Relaxed structures from a DFT study of Sn on Si's site in Si3N4 (P63/m)

They can include metastable forms and reference structures, such as a clean host or a free molecule. Learned potentials proposed many of the starting structures, and made any amorphous part.

A periodic cell (N48Si35Sn), relaxed in r2SCAN:
84
Lattice="3.8028 -6.5866 5.8122 -7.6055 0 5.8122 -3.8028 -6.5866 -5.8122" pbc="T T T"
N -2.783 -8.755 -2.175
N -2.405 -4.586 -2.186
N -6.259 -6.429 -2.137
Si -4.016 -3.942 -2.102
N -1.136 -11.075 -0.948
Si -3.581 -9.281 -0.727
N -5.159 -8.561 -0.713
N -8.986 -6.808 -0.741
N -1.457 -6.755 -0.739
Si -6.209 -5.452 -0.708
Si -1.584 -5.032 -0.727
N -4.796 -4.453 -0.661
N -1.375 -1.956 -0.74
Sn -0.299 -10.48 0.728
N -7.597 -8.783 0.722
N -2.732 -8.808 0.729
N 0.036 -8.545 0.733
Si -6.006 -8.113 0.734
Si -8.972 -7.733 0.727
Si -1.41 -7.656 0.731
N -6.196 -6.394 0.745
N -2.399 -4.578 0.736
N -3.794 -2.195 0.723
Si -2.202 -1.517 0.724
Si -3.995 -3.912 0.757
Si -2.506 -12.073 2.227
Si -5.422 -11.665 2.167
N -3.841 -10.988 2.165
Si -3.586 -9.281 2.184
N -5.167 -8.56 2.184
N -8.982 -6.807 2.197
N -1.468 -6.756 2.199
Si -6.202 -5.443 2.19
Si 1.384 -5.414 2.168
Si -9.143 -5.083 2.198
Si -1.583 -5.035 2.193
N -7.564 -4.392 2.209
N -4.802 -4.427 2.188
N 0.01 -4.372 2.187
Si -7.379 -2.677 2.181
Si 0.221 -2.656 2.178
N -1.366 -1.959 2.181
N -1.132 -11.086 2.401
N -6.228 -11.212 3.63
Si -7.815 -10.51 3.56
N -2.784 -8.761 3.629
N -0.017 -8.813 3.625
Si -6.004 -8.112 3.642
Si 1.577 -8.135 3.609
Si -8.98 -7.745 3.647
Si -1.383 -7.744 3.625
N -6.191 -6.388 3.642
N 1.323 -6.425 3.579
N -2.424 -4.595 3.64
Si -4.008 -3.911 3.625
N -6.576 -2.164 3.629
N -3.794 -2.209 3.614
Si -2.206 -1.546 3.646
Si -5.165 -1.163 3.624
N -7.598 -8.796 3.655
Si 1.299 -5.486 5.034
Si -5.344 -11.674 5.062
N -3.764 -10.981 5.055
Si -3.578 -9.267 5.083
N -5.156 -8.552 5.089
N -1.406 -6.798 5.082
Si -6.216 -5.405 5.07
Si -1.615 -5.076 5.087
N -7.597 -4.37 5.088
N -4.826 -4.385 5.058
N -0.035 -4.402 5.092
Si -7.389 -2.652 5.081
N -6.082 -11.26 6.536
N -2.772 -8.771 6.537
Si -5.957 -8.027 6.533
Si -1.375 -7.749 6.532
N 1.404 -6.374 6.536
N -6.13 -6.319 6.521
N -2.454 -4.636 6.53
Si -4.019 -3.906 6.504
N -6.584 -2.15 6.536
N -4.824 -4.398 7.94
N -5.156 -8.549 7.981
N -1.399 -6.798 7.982

A periodic cell (N48Si35Sn, charge +2), relaxed in r2SCAN:
84
Lattice="3.8028 -6.5866 5.8122 -7.6055 0 5.8122 -3.8028 -6.5866 -5.8122" pbc="T T T"
N -2.797 -8.753 -2.184
N -6.259 -6.446 -2.156
N -2.405 -4.525 -2.203
N -1.18 -11.055 -0.906
Si -3.662 -9.29 -0.794
N -1.507 -6.738 -0.786
Si -1.547 -4.997 -0.812
N -5.192 -8.55 -0.713
N -9.034 -6.734 -0.703
Si -6.223 -5.463 -0.731
N -4.793 -4.471 -0.711
N -1.359 -2.004 -0.732
Sn -0.944 -9.947 0.723
N -7.634 -8.785 0.748
N -2.802 -8.682 0.719
Si -6.049 -8.112 0.735
Si -8.996 -7.705 0.73
Si -2.192 -6.99 0.726
N -6.202 -6.391 0.735
N -2.488 -4.939 0.738
Si -4.047 -3.976 0.744
N -3.747 -2.276 0.709
Si -2.185 -1.539 0.717
N -3.844 -10.99 2.139
Si -2.51 -12.099 2.216
Si -3.653 -9.295 2.241
N -5.185 -8.537 2.183
N -9.044 -6.74 2.17
N -1.487 -6.748 2.229
Si -6.234 -5.453 2.193
Si 1.375 -5.486 2.165
Si -9.171 -4.993 2.173
N -4.809 -4.464 2.201
N -7.566 -4.375 2.219
N 0.021 -4.391 2.177
Si -7.268 -2.679 2.216
Si 0.226 -2.669 2.167
N -1.385 -2.026 2.178
N -1.153 -11.086 2.338
Si -1.551 -5.009 2.285
N 0.026 -8.804 3.516
N -6.238 -11.173 3.613
Si -7.844 -10.521 3.598
Si -0.228 -10.52 3.641
N -2.704 -8.815 3.586
Si 1.64 -8.131 3.604
Si -1.343 -7.763 3.623
Si -8.998 -7.732 3.611
N -6.263 -6.395 3.638
N 1.305 -6.437 3.602
Si -2.23 -1.561 3.632
N -7.614 -8.781 3.723
Si -5.993 -8.097 3.662
N -2.438 -4.582 3.675
Si -4.048 -3.921 3.656
N -6.493 -2.215 3.683
N -3.812 -2.215 3.651
Si -5.157 -1.131 3.665
N -3.758 -10.971 5.033
N -4.948 -8.397 5.012
Si 1.287 -5.507 5.041
Si -5.373 -11.585 5.052
Si -3.475 -9.275 5.066
N -1.385 -6.824 5.086
Si -6.235 -5.481 5.099
Si -1.634 -5.099 5.118
N -4.84 -4.458 5.094
N -7.584 -4.387 5.129
N -0.048 -4.402 5.109
Si -7.355 -2.667 5.095
N -6.104 -10.956 6.52
N -6.651 -9.592 6.531
N -2.679 -8.832 6.541
Si -5.698 -8.142 6.538
Si -1.315 -7.777 6.546
N -6.268 -6.496 6.534
N 1.357 -6.414 6.533
N -2.469 -4.639 6.543
Si -4.044 -3.924 6.529
N -6.58 -2.158 6.549
N -1.386 -6.81 7.994
Si -1.634 -5.09 7.979
N -4.84 -4.448 7.958
N -4.935 -8.39 8.054

A periodic cell (N48Si35Sn, charge -2), relaxed in r2SCAN:
84
Lattice="3.8028 -6.5866 5.8122 -7.6055 0 5.8122 -3.8028 -6.5866 -5.8122" pbc="T T T"
N -2.8 -8.739 -2.184
N -2.378 -4.574 -2.208
N -6.308 -6.412 -2.15
N -1.115 -11.133 -0.823
Si -3.599 -9.233 -0.719
N -5.194 -8.537 -0.733
N -8.966 -6.767 -0.724
N -1.458 -6.766 -0.737
Si -6.171 -5.431 -0.73
Si -1.59 -5.055 -0.74
N -4.751 -4.458 -0.729
N -1.385 -1.944 -0.726
Sn -0.129 -12.265 0.722
N -7.601 -8.77 0.718
N -2.824 -8.715 0.722
N 0.004 -8.673 0.737
Si -6.015 -8.091 0.73
Si -1.338 -7.765 0.724
Si -8.972 -7.719 0.734
N -6.178 -6.368 0.736
N -2.395 -4.572 0.722
Si -3.988 -3.914 0.71
N -3.82 -2.195 0.727
Si -2.243 -1.502 0.719
Si -2.536 -12.001 2.227
Si -5.445 -11.632 2.196
N -3.873 -10.938 2.182
Si -3.601 -9.23 2.168
N -5.197 -8.541 2.185
N -8.958 -6.772 2.195
N -1.47 -6.768 2.182
Si -6.171 -5.428 2.191
Si 1.391 -5.43 2.168
Si -1.59 -5.062 2.176
Si -9.072 -5.011 2.182
N -4.773 -4.423 2.168
N 0.001 -4.38 2.183
N -7.495 -4.349 2.236
Si 0.211 -2.669 2.176
Si -7.381 -2.629 2.19
N -1.385 -1.951 2.17
N -1.098 -11.141 2.285
Si -0.209 -10.53 3.566
N -7.617 -8.787 3.637
N -0.023 -8.806 3.649
N -2.787 -8.735 3.617
Si 1.559 -8.122 3.606
Si -8.982 -7.732 3.649
Si -1.376 -7.733 3.608
N -6.178 -6.378 3.639
N 1.27 -6.416 3.594
N -2.434 -4.591 3.628
Si -4.012 -3.901 3.625
N -3.816 -2.195 3.609
Si -2.232 -1.519 3.631
Si -5.175 -1.129 3.642
N -6.219 -11.185 3.671
Si -7.84 -10.513 3.706
Si -6.026 -8.115 3.656
N -6.582 -2.136 3.654
N -3.695 -10.937 5.04
Si 1.258 -5.423 5.029
Si -5.274 -11.593 5.091
Si -3.577 -9.22 5.078
N -5.155 -8.538 5.084
N -1.435 -6.779 5.077
Si -6.211 -5.422 5.092
Si -1.636 -5.056 5.087
N -7.598 -4.378 5.088
N -4.823 -4.378 5.07
N -0.074 -4.352 5.074
Si -7.397 -2.662 5.094
N -5.958 -11.11 6.544
N -2.774 -8.738 6.541
Si -6.076 -8.128 6.539
Si -1.379 -7.719 6.536
N 1.206 -6.37 6.537
N -6.109 -6.341 6.529
N -2.467 -4.618 6.542
N -6.544 -2.215 6.543
Si -4.041 -3.896 6.55
N -5.15 -8.523 7.999
N -1.431 -6.772 7.996
N -4.816 -4.399 8.008

A periodic cell (N48Si35Sn, charge -4), relaxed in r2SCAN:
84
Lattice="3.8028 -6.5866 5.8122 -7.6055 0 5.8122 -3.8028 -6.5866 -5.8122" pbc="T T T"
N -2.796 -8.741 -2.195
N -2.415 -4.592 -2.234
N -6.279 -6.377 -2.138
N -1.191 -11.086 -0.863
Si -1.643 -5.078 -0.777
Si -3.607 -9.219 -0.724
N -5.144 -8.426 -0.723
N -8.932 -6.776 -0.707
N -1.456 -6.792 -0.75
Si -6.154 -5.398 -0.71
N -4.753 -4.406 -0.711
N -1.389 -1.917 -0.731
Sn -0.135 -12.216 0.662
N -7.569 -8.748 0.736
N -2.805 -8.744 0.724
N 0.031 -8.734 0.678
Si -6.008 -8.044 0.735
Si -1.306 -7.823 0.703
Si -8.948 -7.738 0.741
N -2.415 -4.597 0.666
N -3.812 -2.167 0.717
Si -2.245 -1.467 0.717
N -6.158 -6.32 0.76
Si -3.992 -3.896 0.776
N -1.399 -6.823 2.12
Si -1.533 -5.124 2.057
N 0.029 -4.374 2.116
Si -2.533 -11.979 2.238
N -3.869 -10.931 2.248
Si -3.594 -9.228 2.176
N -5.174 -8.509 2.185
N -8.964 -6.778 2.196
Si -6.119 -5.37 2.226
Si -9.07 -5.023 2.184
N -4.744 -4.372 2.242
N -7.5 -4.338 2.247
Si 0.215 -2.666 2.162
Si -7.371 -2.617 2.198
N -1.373 -1.914 2.166
Si -5.414 -11.698 2.318
N -1.103 -11.106 2.271
N -2.385 -4.728 3.412
Si -7.861 -10.533 3.648
Si -0.225 -10.501 3.569
N -7.607 -8.801 3.624
N -0.022 -8.78 3.644
N -2.777 -8.714 3.619
Si -6.029 -8.107 3.648
Si 1.554 -8.084 3.606
Si -8.971 -7.75 3.633
Si -1.375 -7.677 3.624
N -6.224 -6.382 3.636
N 1.258 -6.383 3.575
N -3.766 -2.192 3.634
Si -2.217 -1.486 3.642
N -6.588 -2.119 3.665
Si -5.132 -1.177 3.671
N -6.227 -11.21 3.752
Si -3.816 -3.926 3.872
Si 1.157 -5.373 5.005
Si -5.263 -11.605 5.135
N -3.693 -10.92 5.066
Si -3.564 -9.197 5.084
N -5.142 -8.521 5.075
N -1.472 -6.712 5.075
Si -6.301 -5.428 5.092
Si -1.876 -4.859 5.086
N -7.681 -4.377 5.068
N -5.006 -4.361 5.071
N -0.176 -4.299 5.075
Si -7.403 -2.666 5.093
Si -3.858 -3.922 6.328
Si -6.073 -8.128 6.53
Si -1.371 -7.664 6.525
N -6.158 -6.359 6.522
N 1.191 -6.326 6.533
N -6.558 -2.184 6.533
N -5.947 -11.095 6.566
N -2.773 -8.702 6.551
N -2.445 -4.779 6.753
Si -6.157 -5.391 7.946
N -4.772 -4.382 7.937
N -5.149 -8.504 8.002
N -1.354 -6.816 8.053

A periodic cell (N48Si35Sn, charge -3, atomic moments summing to 0.5 μB), relaxed in r2SCAN:
84
Lattice="3.8028 -6.5866 5.8122 -7.6055 0 5.8122 -3.8028 -6.5866 -5.8122" pbc="T T T"
N -2.802 -8.715 -2.193
N -6.279 -6.412 -2.168
N -2.398 -4.572 -2.202
N -1.19 -10.981 -0.811
Si -3.58 -9.247 -0.726
N -5.186 -8.545 -0.741
N -8.901 -6.786 -0.727
N -1.451 -6.763 -0.738
Si -6.18 -5.429 -0.743
Si -1.599 -5.05 -0.745
N -4.764 -4.446 -0.728
N -1.402 -1.98 -0.722
Sn -0.06 -12.426 0.744
N -7.579 -8.786 0.712
N -2.829 -8.699 0.72
N 0.013 -8.649 0.742
Si -5.998 -8.093 0.726
Si -1.337 -7.762 0.725
Si -8.937 -7.729 0.733
N -6.168 -6.368 0.728
N -2.405 -4.582 0.725
Si -3.997 -3.917 0.709
N -3.828 -2.197 0.729
Si -2.251 -1.503 0.717
Si -2.511 -11.978 2.216
Si -5.454 -11.639 2.199
N -3.887 -10.948 2.176
Si -3.589 -9.245 2.167
N -5.187 -8.539 2.186
N -8.872 -6.787 2.192
N -1.467 -6.764 2.187
Si -6.194 -5.43 2.189
Si 1.4 -5.421 2.18
Si -1.588 -5.058 2.177
Si -9.124 -5.037 2.176
N -7.525 -4.362 2.243
N -4.789 -4.421 2.168
N 0.004 -4.375 2.185
Si 0.213 -2.656 2.175
Si -7.389 -2.646 2.194
N -1.405 -1.993 2.161
N -1.169 -11.008 2.268
Si -0.235 -10.517 3.548
N -7.604 -8.781 3.635
N -2.799 -8.726 3.624
Si 1.561 -8.116 3.615
Si -8.966 -7.73 3.646
Si -1.382 -7.735 3.612
N -6.167 -6.374 3.643
N 1.3 -6.405 3.607
N -2.441 -4.603 3.63
Si -4.015 -3.904 3.622
N -3.81 -2.201 3.603
Si -2.224 -1.521 3.623
Si -5.17 -1.138 3.642
N -6.235 -11.189 3.663
Si -7.857 -10.5 3.726
N -0.021 -8.791 3.658
Si -6.018 -8.112 3.655
N -6.579 -2.145 3.654
N -3.717 -10.95 5.028
Si 1.296 -5.397 5.041
Si -5.315 -11.616 5.091
Si -3.585 -9.235 5.078
N -5.151 -8.53 5.088
N -1.444 -6.786 5.081
Si -6.211 -5.418 5.095
Si -1.636 -5.064 5.089
N -7.602 -4.377 5.094
N -4.824 -4.375 5.07
N -0.082 -4.361 5.075
Si -7.398 -2.656 5.096
N -5.963 -11.105 6.538
N -2.78 -8.753 6.544
Si -6.068 -8.118 6.544
Si -1.389 -7.726 6.537
N 1.214 -6.37 6.538
N -6.098 -6.329 6.536
N -2.474 -4.639 6.54
N -6.529 -2.216 6.541
Si -4.035 -3.904 6.551
N -5.148 -8.517 8.006
N -1.439 -6.782 7.997
N -4.813 -4.389 8.006

A periodic cell (N48Si35Sn, charge -1, atomic moments summing to 0.6 μB), relaxed in r2SCAN:
84
Lattice="3.8028 -6.5866 5.8122 -7.6055 0 5.8122 -3.8028 -6.5866 -5.8122" pbc="T T T"
N -2.804 -8.721 -2.184
N -2.399 -4.601 -2.191
N -6.251 -6.435 -2.143
Si -4.017 -3.92 -2.101
N -1.272 -10.924 -1.014
Si -3.583 -9.275 -0.729
N -5.177 -8.569 -0.724
N -8.984 -6.782 -0.736
N -1.407 -6.788 -0.725
Si -6.156 -5.445 -0.721
Si -1.577 -5.066 -0.723
N -1.362 -1.944 -0.726
N -4.742 -4.463 -0.641
Sn -0.225 -10.876 0.734
N -7.604 -8.777 0.704
N -2.781 -8.769 0.723
N 0.014 -8.756 0.733
Si -6.007 -8.11 0.727
Si -1.353 -7.762 0.728
Si -8.974 -7.716 0.726
N -6.181 -6.385 0.74
N -2.377 -4.596 0.741
N -3.783 -2.19 0.74
Si -2.2 -1.484 0.725
Si -3.958 -3.913 0.765
Si -2.528 -12.029 2.249
Si -5.455 -11.66 2.172
N -3.887 -10.98 2.161
Si -3.585 -9.274 2.177
N -5.179 -8.566 2.174
N -8.982 -6.784 2.189
N -1.403 -6.789 2.177
Si -6.159 -5.444 2.193
Si 1.388 -5.439 2.157
Si -9.069 -5.053 2.204
Si -1.563 -5.071 2.187
N -4.768 -4.43 2.186
N 0.02 -4.378 2.19
Si -7.368 -2.665 2.19
Si 0.217 -2.658 2.179
N -1.372 -1.962 2.173
N -7.49 -4.381 2.273
N -1.278 -10.923 2.491
N -6.25 -11.209 3.647
Si -7.849 -10.49 3.559
N -7.599 -8.78 3.604
N -2.803 -8.707 3.623
Si -6.001 -8.119 3.633
Si 1.59 -8.123 3.621
Si -8.982 -7.74 3.638
Si -1.37 -7.746 3.623
N -6.167 -6.395 3.637
N 1.332 -6.42 3.587
N -2.428 -4.626 3.629
Si -4.002 -3.919 3.628
N -6.573 -2.154 3.646
N -3.8 -2.213 3.621
Si -2.21 -1.546 3.639
Si -5.167 -1.153 3.635
N 0.005 -8.798 3.671
N -3.685 -10.964 4.984
Si 1.28 -5.444 5.017
Si -5.27 -11.635 5.05
Si -3.571 -9.246 5.072
N -5.159 -8.561 5.079
N -1.404 -6.799 5.086
Si -6.219 -5.438 5.08
Si -1.629 -5.081 5.089
N -7.593 -4.383 5.1
N -4.832 -4.399 5.055
N -0.072 -4.391 5.086
Si -7.385 -2.662 5.091
N -5.798 -11.051 6.534
N -2.768 -8.767 6.538
Si -6.02 -8.133 6.536
Si -1.368 -7.748 6.537
N -6.173 -6.385 6.521
N 1.368 -6.343 6.539
N -2.478 -4.646 6.524
Si -4.032 -3.901 6.496
N -6.574 -2.158 6.541
N -4.823 -4.413 7.918
N -5.146 -8.545 7.997
N -1.412 -6.796 7.989

A periodic cell (N48Si35Sn, charge +1, atomic moments summing to 0.5 μB), relaxed in r2SCAN:
84
Lattice="3.8028 -6.5866 5.8122 -7.6055 0 5.8122 -3.8028 -6.5866 -5.8122" pbc="T T T"
N -2.794 -8.776 -2.17
Si -1.418 -7.709 -2.152
N -2.382 -4.493 -2.186
N -6.252 -6.451 -2.141
N -1.159 -11.084 -0.904
Si -3.652 -9.333 -0.78
Si -1.552 -4.99 -0.763
N -5.181 -8.574 -0.707
N -9.039 -6.733 -0.696
N -1.569 -6.726 -0.739
Si -6.204 -5.46 -0.722
N -4.781 -4.458 -0.7
N -1.349 -1.988 -0.732
Sn -0.965 -9.958 0.729
N -2.768 -8.822 0.718
Si -6.034 -8.114 0.735
Si -8.993 -7.703 0.747
Si -2.479 -7.01 0.725
N -6.215 -6.396 0.738
N -2.412 -4.671 0.739
Si -4.011 -3.933 0.743
N -3.764 -2.228 0.705
Si -2.184 -1.54 0.72
N -7.628 -8.781 0.752
Si -2.492 -12.111 2.223
N -3.844 -11.028 2.156
Si -3.647 -9.336 2.225
N -5.183 -8.569 2.18
N -9.053 -6.736 2.191
N -1.548 -6.742 2.178
Si 1.375 -5.487 2.162
Si -6.212 -5.448 2.187
Si -9.163 -4.985 2.195
Si -1.558 -5.008 2.237
N -7.55 -4.378 2.219
N -4.798 -4.446 2.19
N 0.032 -4.396 2.183
Si -7.265 -2.681 2.213
Si 0.232 -2.677 2.175
N -1.369 -2.005 2.184
N -1.124 -11.117 2.345
N 0.013 -8.793 3.502
N -6.235 -11.164 3.615
Si -7.848 -10.515 3.603
Si -0.218 -10.517 3.645
N -2.709 -8.837 3.573
Si 1.634 -8.138 3.605
Si -1.371 -7.745 3.572
N -6.24 -6.397 3.63
N 1.306 -6.444 3.596
Si -4.032 -3.918 3.648
Si -2.216 -1.566 3.641
N -7.622 -8.769 3.736
Si -5.993 -8.104 3.651
N -2.423 -4.564 3.658
N -6.493 -2.215 3.683
N -3.806 -2.208 3.653
Si -5.156 -1.131 3.667
N -3.748 -10.976 5.035
N -4.952 -8.411 5.004
Si 1.298 -5.519 5.04
Si -5.367 -11.581 5.055
Si -3.472 -9.279 5.059
N -1.416 -6.827 5.061
Si -6.227 -5.48 5.092
Si -1.64 -5.106 5.096
N -4.827 -4.457 5.088
N -7.568 -4.392 5.117
N -0.049 -4.438 5.096
Si -7.353 -2.673 5.098
N -6.083 -10.951 6.529
N -6.653 -9.592 6.528
N -2.686 -8.829 6.536
Si -5.693 -8.146 6.534
Si -1.334 -7.761 6.53
N -6.242 -6.495 6.527
N 1.361 -6.416 6.536
N -2.462 -4.643 6.535
Si -4.035 -3.922 6.527
N -6.573 -2.162 6.553
N -1.409 -6.812 7.994
Si -1.637 -5.096 7.979
N -4.832 -4.452 7.955
N -4.938 -8.4 8.055

A periodic cell (N96Si71Sn), relaxed in r2SCAN:
168
Lattice="0 13.1731 0 11.4083 6.5866 0 -3.8028 6.5866 -11.6244" pbc="T T T"
N -2.286 8.492 -10.898
N 1.018 10.987 -10.898
N 3.8 10.985 -10.895
Si -2.164 11.743 -10.901
Si 5.391 11.664 -10.897
Si 2.413 12.013 -10.9
N 5.198 13.393 -10.899
N -2.331 13.453 -10.903
N 1.336 15.125 -10.902
Si -0.228 15.861 -10.905
Sn 7.306 15.87 -10.897
N 4.859 17.54 -10.895
N -2.792 17.609 -10.897
N 0.002 17.57 -10.899
N 7.631 17.814 -10.895
Si 1.592 18.242 -10.893
Si -1.376 18.613 -10.896
Si 6.184 18.693 -10.893
N 1.413 19.966 -10.889
N 5.189 21.762 -10.892
Si 3.599 22.442 -10.889
N -1.368 11.216 -9.452
Si 2.169 14.681 -9.451
N 3.751 15.359 -9.451
N -1.384 6.365 -9.426
Si -1.549 8.085 -9.421
N 0.028 8.781 -9.413
N 2.799 8.752 -9.442
Si 0.211 10.497 -9.442
N 6.223 11.221 -9.437
N 2.379 12.96 -9.447
Si 5.094 14.284 -9.393
Si -2.42 14.362 -9.444
N -1.029 15.385 -9.443
Si 4.008 17.067 -9.437
N 2.432 17.791 -9.445
N 6.135 19.59 -9.421
Si 1.399 20.911 -9.435
Si 6.007 21.312 -9.43
N 7.601 21.977 -9.44
Si 7.811 23.694 -9.442
N 6.466 15.272 -9.22
Si -1.377 5.423 -7.978
N -2.423 8.555 -7.981
Si 3.585 9.254 -7.983
N 1.012 10.997 -7.989
N 3.785 10.963 -7.99
Si -2.225 11.65 -8.005
Si 5.374 11.631 -7.975
Si 2.414 12.013 -7.99
N -2.409 13.378 -8.013
N 1.358 15.132 -7.993
Si -0.213 15.856 -7.997
N 7.588 17.547 -7.996
N 0.007 17.564 -7.979
N 4.808 17.58 -7.987
Si 1.597 18.238 -7.987
Si 6.207 18.604 -7.99
N 1.419 19.96 -7.985
N 5.179 21.754 -7.975
N 8.619 24.177 -7.984
N 5.128 13.338 -7.946
Si 7.384 15.822 -7.906
N -1.387 11.197 -6.552
N -1.03 15.343 -6.562
Si 8.978 20.907 -6.556
N -1.408 6.377 -6.528
Si 1.376 7.735 -6.533
Si -1.592 8.101 -6.526
N -0.002 8.778 -6.529
N 2.779 8.751 -6.535
Si 0.201 10.496 -6.542
Si 7.811 10.497 -6.534
N 6.224 11.196 -6.527
N 2.379 12.962 -6.54
Si 5.166 14.311 -6.511
Si 2.205 14.685 -6.546
N 6.581 15.317 -6.471
N 3.796 15.363 -6.54
Si 4.005 17.078 -6.534
N 2.423 17.783 -6.532
N 6.186 19.55 -6.536
Si 6.011 21.277 -6.532
N 7.602 21.953 -6.538
N -0.007 4.382 -5.084
Si 1.584 5.06 -5.081
Si -1.387 5.426 -5.079
N 1.403 6.785 -5.081
N 5.17 8.552 -5.084
Si 3.585 9.254 -5.086
N 1.008 10.996 -5.09
N 3.793 10.97 -5.089
N 8.618 10.995 -5.08
Si 5.385 11.644 -5.074
Si 2.413 12.012 -5.091
N 5.196 13.365 -5.061
N 1.373 15.141 -5.098
N 8.981 15.141 -5.073
Si -0.213 15.838 -5.123
N 4.812 17.578 -5.084
N 7.596 17.553 -5.08
Si 9.187 18.23 -5.098
Si 6.214 18.597 -5.085
N 8.998 19.952 -5.112
Si 7.393 15.835 -5.045
N -1.025 15.318 -3.698
Si 8.969 20.897 -3.661
N 2.417 4.613 -3.625
N 6.182 6.375 -3.636
Si 1.375 7.736 -3.631
Si 6.005 8.098 -3.634
N -0.001 8.78 -3.629
N 2.775 8.759 -3.636
N 7.597 8.775 -3.637
Si 0.205 10.497 -3.636
Si 7.809 10.491 -3.631
N 6.226 11.193 -3.627
N 2.391 12.963 -3.641
N 9.993 12.963 -3.626
Si 5.177 14.319 -3.617
Si 2.21 14.687 -3.645
Si 9.818 14.69 -3.627
N 6.582 15.333 -3.606
N 3.8 15.364 -3.637
Si 4.004 17.082 -3.632
N 10.026 17.782 -3.644
Si -0.222 2.652 -2.263
N -0.015 4.376 -2.17
Si 1.58 5.065 -2.172
Si 6.216 5.425 -2.185
N 1.397 6.794 -2.172
N 5.158 8.544 -2.187
Si 3.588 9.268 -2.193
N 1.013 11.004 -2.186
N 3.809 10.977 -2.194
N 8.611 10.995 -2.178
Si 5.399 11.65 -2.173
Si 2.425 12.01 -2.192
Si 10.012 12.017 -2.173
N 5.22 13.372 -2.166
N 1.378 15.14 -2.189
N 8.985 15.168 -2.184
Si 7.39 15.839 -2.165
N 7.588 17.549 -2.176
N 4.814 17.583 -2.184
Si 9.177 18.217 -2.196
N 8.931 19.923 -2.226
N 10.268 8.687 -0.95
Si 8.897 7.697 -0.779
N 3.831 15.368 -0.755
Si 4.014 3.91 -0.73
N 2.435 4.629 -0.725
N 6.182 6.373 -0.729
Si 1.384 7.776 -0.738
Si 5.971 8.095 -0.728
N -0.004 8.803 -0.728
N 2.775 8.799 -0.743
N 7.553 8.772 -0.724
Si 0.206 10.52 -0.728
Si 7.811 10.481 -0.728
N 6.235 11.204 -0.716
N 2.418 12.951 -0.744
N 9.939 13.003 -0.741
Si 5.201 14.324 -0.719
Si 2.254 14.671 -0.75
Si 9.811 14.725 -0.73
N 6.602 15.338 -0.71
N 10.026 17.807 -0.733
